Crystal record: Hf3Nb3CN5 (P3m1)

This crystal was derived from Ti3Mo3CN5 (P3m1; itself made from TiN by substitution) by replacing Ti by Hf, then replacing Mo by Nb.

How was it computed?
PBE: plane-wave DFT (VASP), gave the structure
PET-OMat-S: machine-learned potential, relaxed for itself

Computing times, on virtual CPUs of a shared server
Method | k-points | One run
PBE (VASP) | 11×11×2 | 3.5 min on 2 CPUs
PET-OMat-S | n/a | under 1 s on 1 CPU
One run is the wall time to compute the 12-atom cell from scratch, at fixed geometry with those k-points, plus any analysis of its bands, orbitals and charges, which differs between methods.

A machine-learned potential finds that this structure, once disturbed, distorts and gains at least 8 meV per atom. The formation energy's elemental references include diamond-cubic C. The density of states is a broadened average over interpolated bands, and can be 20% or more from the value at the Fermi level itself.

Where are the atoms?
The crystal is trigonal, P3m1 (No. 156), with a = 3.181 Å, c = 15.533 Å. Its sites are C 1c (2/3, 1/3, 0.0864); N 1a (0, 0, 0.2527), 1b (1/3, 2/3, 0.4163), 1c (2/3, 1/3, 0.5828), 1a (0, 0, 0.7482), 1b (1/3, 2/3, 0.9156); Hf 1a (0, 0, 0.0018), 1a (0, 0, 0.4953), 1b (1/3, 2/3, 0.6703); Nb 1b (1/3, 2/3, 0.1672), 1c (2/3, 1/3, 0.3330), 1c (2/3, 1/3, 0.8305).

What does the calculation predict?
Method | Formation energy (eV/atom) | Volume per atom (Å³) | Bulk modulus (GPa) | Density of states within 0.4 eV of E_F (states/eV per atom)
PBE | −1.307 | 11.34 | n/a | 0.37
PET-OMat-S | −1.298 | 11.48 | 262 | n/a

It has no band gap in PBE, and the states at the Fermi level are mainly Nb d and Hf d.

What is known of its stability?
At 0 K, PET-OMat-S finds it unstable, with imaginary vibration in a supercell of 48 atoms (down to 175i cm⁻¹).